Crystal record: PbCd5S4Se2 (P3m1)

The starting structure is that of CdS (P6_3mc), with 1/3 of the S replaced by Se and 1/6 of the Cd replaced by Pb in one ordered arrangement.

How was it computed?
r2SCAN: meta-GGA DFT (VASP), gave the structure
HSE06: hybrid DFT (VASP), at the r2SCAN geometry

Computing times, on virtual CPUs of a shared Intel Xeon server
Method | k-points | One run
r2SCAN (VASP) | 7×7×1 | not given
r2SCAN (GPAW) | 7×7×1 | 9.3 min on 6 CPUs
TPSS (VASP) | 7×7×1 | not given
PBE0 (VASP) | 4×4×1 | not given
HSE06 (VASP) | 4×4×1 | not given
One run is the wall time to compute the 12-atom cell from scratch, at fixed geometry with those k-points, plus any analysis of its bands, orbitals and charges, which differs between methods.

A machine-learned potential finds that this structure, once disturbed, distorts and gains at least 23 meV per atom. Spin-orbit coupling is left out of the properties listed below, though the crystal holds Pb. The formation energy's elemental references include the S8 molecule.

Where are the atoms?
{"space_group": "P3m1 (No. 156)", "abc_angstrom": [4.233, 4.233, 21.612], "angles": [90, 90, 120], "sites": [["S", "1b", 0.3333, 0.6667, 0.6325], ["S", "1a", 0, 0, 0.4788], ["S", "1b", 0.3333, 0.6667, 0.9403], ["S", "1a", 0, 0, 0.7864], ["Se", "1b", 0.3333, 0.6667, 0.3142], ["Se", "1a", 0, 0, 0.099], ["Cd", "1a", 0, 0, 0.9741], ["Cd", "1b", 0.3333, 0.6667, 0.5129], ["Cd", "1a", 0, 0, 0.3597], ["Cd", "1b", 0.3333, 0.6667, 0.8206], ["Cd", "1a", 0, 0, 0.6667], ["Pb", "1b", 0.3333, 0.6667, 0.1688]]}

What does the calculation predict?
Band gap (eV): r2SCAN gives 1.12, HSE06 gives 1.62
Formation energy (eV/atom): r2SCAN gives −0.715
Volume per atom (Å³): r2SCAN gives 27.95
Harmonic-mean electron mass (m_e): r2SCAN gives 0.208

In r2SCAN the gap is direct; the valence edge is mainly Se p; the conduction edge is mainly Cd s and S s. PBE0 typically makes a semiconductor's gap 0.5 eV too wide. The hybrid PBE0 in the program VASP disagrees on the band gap, giving 2.28 eV. LDA in the program Quantum ESPRESSO disagrees on the band gap, giving 0.48 eV.

What is known of its stability?
At 0 K, the machine-learned potential PET-OMat-S finds a vibration that is very soft or unstable.